Relaxed structures: Ge6SSe3Te2

In Ge6SSe3Te2, one Te atom in 8 (site 2 of 2) was replaced by As, Sb or Bi. All runs used one cell of 48 atoms, in which the atoms and the lattice relaxed.

Ge6SSe3Te2 (P1), relaxed in PBEsol:
48
Lattice="8.8462 6.2449 0.0653 6.9098 -1.8857 7.748 1.6899 -8.1608 -7.7714" pbc="T T T"
Ge 7.176 -4.116 -6.311
Se 10.139 -3.825 -5.774
Ge 3.94 -6.133 -5.28
S 6.913 -5.874 -4.489
S 6.974 -1.801 -4.467
Ge 9.461 -2.027 -3.889
Te 3.65 -3.955 -3.218
Te 12.434 -1.783 -3.175
Ge 6.37 -8.204 -2.753
Ge 6.431 -4.131 -2.731
Ge 6.493 -0.058 -2.709
Se 9.139 -7.886 -1.939
Se 9.2 -3.813 -1.916
Se 9.262 0.259 -1.894
Ge 11.771 -3.969 -1.215
Ge 3.048 -2.068 -1.236
Ge 11.832 0.104 -1.193
Te 5.952 -5.947 -0.632
Te 14.737 -3.775 -0.589
Te 6.014 -1.874 -0.61
Te 6.075 2.199 -0.587
Ge 8.664 -6.125 -0.006
Ge 8.725 -2.052 0.016
Ge 8.787 2.021 0.038
Ge 8.848 6.094 0.061
Se 11.539 -5.817 0.699
Se 11.601 -1.744 0.721
Se 2.878 0.157 0.7
Se 11.662 2.329 0.744
Ge 5.363 -4.101 1.416
Ge 5.425 -0.028 1.438
Ge 14.148 -1.929 1.459
Se 8.264 -7.883 1.931
Se 8.325 -3.81 1.953
Se 8.387 0.263 1.975
Ge 10.911 -3.946 2.49
Ge 10.973 0.127 2.513
Ge 11.034 4.199 2.535
S 5.161 -1.786 3.26
S 13.946 0.386 3.303
Ge 7.647 -2.011 3.838
Ge 16.432 0.161 3.881
Ge 7.709 2.061 3.86
Te 10.621 -1.768 4.552
Te 10.683 2.305 4.574
Ge 13.465 2.129 5.061
Se 7.387 -3.798 5.811
Ge 10.019 0.119 6.534

Ge6SSe3Te2 (P1), relaxed in r2SCAN:
48
Lattice="9.3197 6.9583 0.1905 7.0778 -1.6604 7.7982 1.3617 -8.6548 -7.8498" pbc="T T T"
Ge 7.101 -4.202 -6.34
Se 10.261 -3.627 -5.723
Ge 3.702 -6.479 -5.323
S 6.912 -5.886 -4.481
S 7.132 -1.567 -4.42
Ge 9.587 -1.881 -3.849
Te 3.601 -4.037 -3.232
Te 12.701 -1.397 -3.102
Ge 6.145 -8.564 -2.788
Ge 6.365 -4.246 -2.727
Ge 6.585 0.073 -2.667
Se 9.119 -7.938 -1.93
Se 9.339 -3.619 -1.87
Se 9.559 0.699 -1.809
Ge 3.01 -2.182 -1.256
Ge 11.89 -3.861 -1.186
Ge 12.11 0.458 -1.126
Te 5.9 -6.033 -0.628
Te 6.12 -1.715 -0.567
Te 15 -3.393 -0.498
Te 6.34 2.604 -0.507
Ge 8.606 -6.241 -0.021
Ge 8.826 -1.922 0.04
Ge 9.046 2.396 0.1
Ge 9.266 6.715 0.161
Se 11.659 -5.622 0.749
Se 2.999 0.375 0.74
Se 11.879 -1.303 0.809
Se 12.099 3.015 0.87
Ge 5.299 -4.184 1.389
Ge 5.519 0.134 1.449
Ge 14.399 -1.544 1.519
Se 8.239 -7.927 1.945
Se 8.459 -3.608 2.006
Se 8.679 0.71 2.066
Ge 11 -3.821 2.536
Ge 11.22 0.497 2.597
Ge 11.44 4.816 2.657
S 5.331 -1.549 3.309
S 14.43 1.091 3.439
Ge 7.785 -1.863 3.879
Ge 8.005 2.456 3.94
Ge 16.885 0.777 4.009
Te 10.899 -1.379 4.627
Te 11.119 2.939 4.687
Ge 13.883 2.731 5.192
Se 7.537 -3.601 5.859
Ge 10.308 0.476 6.603

Ge6SSe3Te2 (P1), relaxed in HSE06:
48
Lattice="9.2384 6.8272 0.1702 7.0557 -1.7045 7.7868 1.4208 -8.5643 -7.8275" pbc="T T T"
Ge 7.116 -4.188 -6.328
Se 10.241 -3.671 -5.721
Ge 3.743 -6.418 -5.313
S 6.921 -5.885 -4.475
S 7.111 -1.611 -4.422
Ge 9.57 -1.904 -3.847
Te 3.616 -4.018 -3.22
Te 12.664 -1.465 -3.102
Ge 6.192 -8.49 -2.777
Ge 6.383 -4.216 -2.724
Ge 6.573 0.058 -2.671
Se 9.128 -7.932 -1.92
Se 9.319 -3.658 -1.868
Se 9.509 0.616 -1.815
Ge 3.016 -2.16 -1.253
Ge 11.874 -3.881 -1.188
Ge 12.064 0.393 -1.135
Te 5.916 -6.018 -0.627
Te 6.107 -1.744 -0.574
Te 14.964 -3.464 -0.509
Te 6.297 2.53 -0.521
Ge 8.622 -6.231 -0.015
Ge 8.812 -1.957 0.037
Ge 9.003 2.317 0.09
Ge 9.193 6.591 0.143
Se 11.647 -5.66 0.748
Se 2.98 0.334 0.736
Se 11.838 -1.386 0.801
Se 12.028 2.888 0.854
Ge 5.315 -4.172 1.394
Ge 5.505 0.102 1.447
Ge 14.363 -1.619 1.511
Se 8.249 -7.929 1.948
Se 8.439 -3.654 2.001
Se 8.63 0.62 2.053
Ge 10.99 -3.848 2.527
Ge 11.18 0.426 2.579
Ge 11.37 4.7 2.632
S 5.309 -1.594 3.3
S 14.357 0.959 3.418
Ge 7.768 -1.888 3.876
Ge 7.959 2.386 3.928
Ge 16.816 0.665 3.993
Te 10.862 -1.448 4.62
Te 11.053 2.826 4.673
Ge 13.819 2.627 5.168
Se 7.517 -3.642 5.854
Ge 10.263 0.409 6.587

As substituting for Te (site 2 of 2) in Ge6SSe3Te2 (P1), 1 in 8, relaxed in PBEsol:
48
Lattice="8.8297 6.2639 0.081 6.8814 -1.8402 7.7074 1.6379 -8.1324 -7.7238" pbc="T T T"
Ge 7.092 -4.043 -6.271
Se 10.079 -3.768 -5.718
Ge 3.848 -6.248 -5.079
S 6.853 -5.83 -4.451
S 6.975 -1.759 -4.421
Ge 9.554 -1.985 -3.831
Te 3.623 -3.932 -3.194
As 12.337 -1.774 -3.151
Ge 6.073 -8.117 -2.773
Ge 6.397 -4.072 -2.701
Ge 6.483 -0.021 -2.699
Se 9.036 -7.824 -1.913
Se 9.149 -3.771 -1.881
Se 9.225 0.283 -1.875
Ge 11.72 -3.829 -1.258
Ge 11.831 0.001 -1.34
Ge 3.026 -2.053 -1.206
Te 5.908 -5.893 -0.617
Te 14.65 -3.688 -0.573
Te 5.983 -1.835 -0.596
Te 6.065 2.223 -0.563
Ge 8.615 -6.07 0.006
Ge 8.689 -1.997 0.026
Ge 8.776 2.057 0.036
Ge 8.833 6.13 0.062
Se 11.46 -5.724 0.687
Se 11.541 -1.7 0.72
Se 2.85 0.161 0.712
Se 11.612 2.393 0.783
Ge 5.302 -4.038 1.409
Ge 5.39 0.009 1.447
Ge 14.095 -1.862 1.494
Se 8.187 -7.838 1.947
Se 8.283 -3.748 1.962
Se 8.346 0.3 1.974
Ge 10.865 -3.875 2.469
Ge 10.924 0.187 2.493
Ge 11.005 4.315 2.6
S 5.107 -1.742 3.243
S 13.892 0.441 3.305
Ge 7.608 -1.944 3.822
Ge 7.672 2.102 3.847
Ge 16.367 0.242 3.874
Te 10.569 -1.702 4.539
Te 10.655 2.334 4.564
Ge 13.421 2.194 5.063
Se 7.349 -3.748 5.784
Ge 9.938 0.207 6.503

As substituting for Te (site 2 of 2) in Ge6SSe3Te2 (P1), 1 in 8, relaxed in r2SCAN (doubtful: it relaxed to a cell whose proportions differ from the given one's by over 8%):
48
Lattice="9.4079 7.1954 0.2345 7.051 -1.5288 7.7029 1.1975 -8.7585 -7.768" pbc="T T T"
Ge 7.015 -4.111 -6.245
Se 10.215 -3.466 -5.637
Ge 3.509 -6.698 -5.096
S 6.818 -5.827 -4.421
S 7.124 -1.438 -4.342
Ge 9.679 -1.737 -3.743
Ge 9.796 2.578 -3.705
Te 3.528 -4.043 -3.201
As 12.579 -1.271 -3.059
Ge 5.715 -8.562 -2.818
Ge 6.272 -4.189 -2.681
Ge 6.567 0.191 -2.624
Se 8.96 -7.842 -1.899
Se 9.283 -3.483 -1.817
Se 9.539 0.826 -1.776
Ge 12.112 0.475 -1.252
Ge 11.828 -3.654 -1.188
Ge 2.987 -2.164 -1.239
Te 5.797 -6.004 -0.63
Te 6.079 -1.616 -0.554
Te 14.889 -3.173 -0.485
Te 6.397 2.761 -0.455
Ge 8.477 -6.186 0.021
Ge 8.781 -1.779 0.065
Ge 9.09 2.557 0.112
Ge 9.348 6.974 0.184
Se 11.567 -5.422 0.743
Se 11.793 -1.159 0.789
Se 2.946 0.4 0.75
Se 12.144 3.315 0.918
Ge 5.23 -4.135 1.361
Ge 14.322 -1.335 1.533
Ge 5.457 0.205 1.462
Se 8.063 -7.912 1.932
Se 8.411 -3.455 2.003
Se 8.68 0.902 2.056
Ge 10.943 -3.663 2.528
Ge 11.203 0.687 2.547
Ge 11.531 5.14 2.725
S 5.232 -1.48 3.255
S 14.425 1.346 3.426
Ge 7.703 -1.713 3.847
Ge 8.032 2.668 3.922
Te 10.851 -1.142 4.58
Te 11.173 3.178 4.658
Ge 13.906 3.009 5.17
Se 7.489 -3.463 5.783
Ge 10.268 0.703 6.561

Sb substituting for Te (site 2 of 2) in Ge6SSe3Te2 (P1), 1 in 8, relaxed in PBEsol:
48
Lattice="8.86 6.2646 0.0928 6.9188 -1.8437 7.7464 1.6434 -8.1483 -7.7588" pbc="T T T"
Ge 7.128 -4.073 -6.284
Se 10.104 -3.795 -5.735
Ge 3.848 -6.159 -5.223
S 6.916 -5.841 -4.453
S 6.94 -1.771 -4.445
Ge 9.532 -2.013 -3.859
Te 3.646 -3.948 -3.203
Sb 12.401 -1.779 -3.142
Ge 6.257 -8.161 -2.757
Ge 6.421 -4.092 -2.713
Ge 6.488 -0.036 -2.707
Se 9.109 -7.843 -1.898
Se 9.179 -3.787 -1.882
Se 9.257 0.284 -1.858
Ge 11.742 -3.878 -1.231
Ge 3.028 -2.055 -1.228
Ge 11.822 0.104 -1.218
Te 5.941 -5.912 -0.619
Te 14.719 -3.708 -0.551
Te 6.007 -1.843 -0.59
Te 6.091 2.221 -0.555
Ge 8.644 -6.077 0.003
Ge 8.713 -2.01 0.024
Ge 8.794 2.054 0.041
Ge 8.858 6.122 0.065
Se 11.519 -5.768 0.727
Se 11.578 -1.703 0.75
Se 2.871 0.164 0.708
Se 11.666 2.36 0.782
Ge 5.342 -4.058 1.409
Ge 5.41 0.005 1.444
Ge 14.122 -1.873 1.5
Se 8.219 -7.838 1.946
Se 8.318 -3.762 1.979
Se 8.379 0.294 2.001
Ge 10.917 -3.883 2.505
Ge 10.948 0.181 2.526
Ge 11.02 4.276 2.586
S 5.176 -1.757 3.266
S 13.973 0.439 3.341
Ge 7.643 -1.959 3.826
Ge 16.435 0.236 3.901
Ge 7.72 2.098 3.869
Te 10.626 -1.716 4.578
Te 10.715 2.334 4.601
Ge 13.485 2.189 5.088
Se 7.389 -3.759 5.819
Ge 9.999 0.196 6.544

Sb substituting for Te (site 2 of 2) in Ge6SSe3Te2 (P1), 1 in 8, relaxed in r2SCAN (doubtful: it relaxed to a cell whose proportions differ from the given one's by over 8%):
48
Lattice="9.4336 7.2189 0.2438 7.0819 -1.5348 7.7354 1.1964 -8.7934 -7.7923" pbc="T T T"
Ge 7.012 -4.151 -6.25
Se 10.242 -3.505 -5.632
Ge 3.528 -6.626 -5.231
S 6.83 -5.869 -4.423
S 7.055 -1.45 -4.372
Ge 9.696 -1.777 -3.75
Te 3.544 -4.053 -3.209
Sb 12.617 -1.299 -3.054
Ge 5.889 -8.642 -2.787
Ge 6.286 -4.22 -2.691
Ge 6.56 0.17 -2.648
Se 9.006 -7.879 -1.887
Se 9.319 -3.495 -1.818
Se 9.563 0.87 -1.748
Ge 11.857 -3.684 -1.184
Ge 2.986 -2.193 -1.236
Ge 12.105 0.573 -1.133
Te 5.814 -6.025 -0.634
Te 6.095 -1.624 -0.556
Te 14.952 -3.204 -0.447
Te 6.403 2.772 -0.449
Ge 8.497 -6.201 0.009
Ge 8.8 -1.79 0.068
Ge 9.094 2.574 0.138
Ge 9.374 6.969 0.201
Se 2.975 0.434 0.732
Se 11.599 -5.462 0.771
Se 11.818 -1.129 0.827
Se 12.178 3.288 0.912
Ge 5.248 -4.153 1.356
Ge 5.492 0.212 1.456
Ge 14.351 -1.35 1.566
Se 8.097 -7.904 1.922
Se 8.435 -3.476 2.008
Se 8.694 0.894 2.083
Ge 10.984 -3.683 2.542
Ge 11.222 0.687 2.587
Ge 11.556 5.117 2.724
S 5.307 -1.494 3.269
S 14.486 1.361 3.456
Ge 7.75 -1.743 3.858
Ge 8.054 2.655 3.946
Ge 16.906 1.075 4.023
Te 10.885 -1.155 4.614
Te 11.213 3.198 4.686
Ge 13.958 3.023 5.202
Se 7.517 -3.496 5.816
Ge 10.322 0.7 6.587

Sb substituting for Te (site 2 of 2) in Ge6SSe3Te2 (P1), 1 in 8, relaxed in HSE06:
48
Lattice="9.343 7.0566 0.218 7.0683 -1.5994 7.7164 1.2783 -8.6906 -7.757" pbc="T T T"
Ge 7.047 -4.137 -6.233
Se 10.241 -3.568 -5.619
Ge 3.574 -6.559 -5.209
S 6.866 -5.863 -4.402
S 7.021 -1.498 -4.381
Ge 9.708 -1.846 -3.739
Te 3.582 -4.025 -3.187
Sb 12.606 -1.377 -3.044
Ge 5.979 -8.568 -2.766
Ge 6.333 -4.191 -2.681
Ge 6.555 0.138 -2.659
Se 9.042 -7.897 -1.878
Se 9.322 -3.572 -1.819
Se 9.513 0.763 -1.765
Ge 11.857 -3.754 -1.174
Ge 2.994 -2.173 -1.218
Ge 12.063 0.487 -1.13
Te 5.851 -6.005 -0.631
Te 6.084 -1.663 -0.56
Te 14.932 -3.297 -0.461
Te 6.354 2.683 -0.469
Ge 8.538 -6.199 0.02
Ge 8.795 -1.841 0.07
Ge 9.045 2.469 0.12
Ge 9.29 6.816 0.185
Se 2.952 0.391 0.736
Se 11.604 -5.535 0.769
Se 11.785 -1.236 0.8
Se 12.111 3.131 0.891
Ge 5.286 -4.138 1.368
Ge 5.486 0.172 1.456
Ge 14.331 -1.453 1.559
Se 8.128 -7.911 1.922
Se 8.431 -3.539 1.998
Se 8.645 0.768 2.058
Ge 10.997 -3.729 2.524
Ge 11.177 0.578 2.564
Ge 11.478 4.953 2.697
S 5.289 -1.542 3.255
S 14.429 1.21 3.432
Ge 7.744 -1.798 3.853
Ge 8.012 2.555 3.928
Ge 16.85 0.913 4.004
Te 10.852 -1.26 4.596
Te 11.149 3.037 4.658
Ge 13.904 2.876 5.174
Se 7.507 -3.564 5.805
Ge 10.278 0.597 6.56

Bi substituting for Te (site 2 of 2) in Ge6SSe3Te2 (P1), 1 in 8, relaxed in PBEsol (doubtful: the cells may differ in a second way, such as a distortion that only some of them made, so their differences needn't come from the stated change):
48
Lattice="8.8079 6.092 0.1823 7.0157 -1.8726 7.9377 1.6528 -8.0691 -7.8877" pbc="T T T"
Ge 7.124 -4.056 -6.418
Se 1.273 -5.97 -5.844
Se 10.053 -3.911 -5.686
Ge 3.828 -6.059 -5.376
S 6.981 -5.917 -4.399
S 6.949 -1.9 -4.395
Ge 9.462 -2.019 -3.937
Te 3.672 -3.97 -3.178
Bi 12.445 -1.894 -3.051
Ge 6.433 -8.063 -2.819
Ge 6.459 -4.071 -2.771
Ge 6.498 -0.065 -2.754
Se 0.481 -1.953 -1.873
Se 9.199 -7.89 -1.775
Se 9.199 -3.882 -1.764
Se 9.249 0.14 -1.721
Ge 3.037 -2.013 -1.255
Ge 11.738 -3.96 -1.15
Ge 11.795 0.073 -1.103
Te 5.986 -5.926 -0.549
Te 6.029 -1.913 -0.512
Te 6.06 2.1 -0.475
Te 14.772 -3.833 -0.392
Ge 8.7 -6.011 -0.009
Ge 8.749 -1.994 0.022
Ge 8.778 2.009 0.05
Se 2.872 0.075 0.778
Se 11.56 -5.864 0.868
Se 11.603 -1.835 0.926
Se 11.648 2.164 0.941
Ge 5.385 -4.008 1.403
Ge 5.424 0 1.437
Ge 14.155 -1.933 1.564
Se 8.363 -3.841 2.143
Se 8.386 0.162 2.172
Ge 10.937 -3.891 2.638
Ge 10.957 0.102 2.66
Ge 10.965 4.111 2.687
S 5.277 -1.856 3.446
S 14.037 0.242 3.597
Ge 7.714 -1.951 3.896
Ge 7.76 2.057 3.929
Ge 16.488 0.139 4.048
Te 10.731 -1.834 4.785
Te 10.768 2.166 4.816
Ge 13.549 2.086 5.232
Ge 10.077 0.113 6.719
Ge 7.025 -1.944 7.843
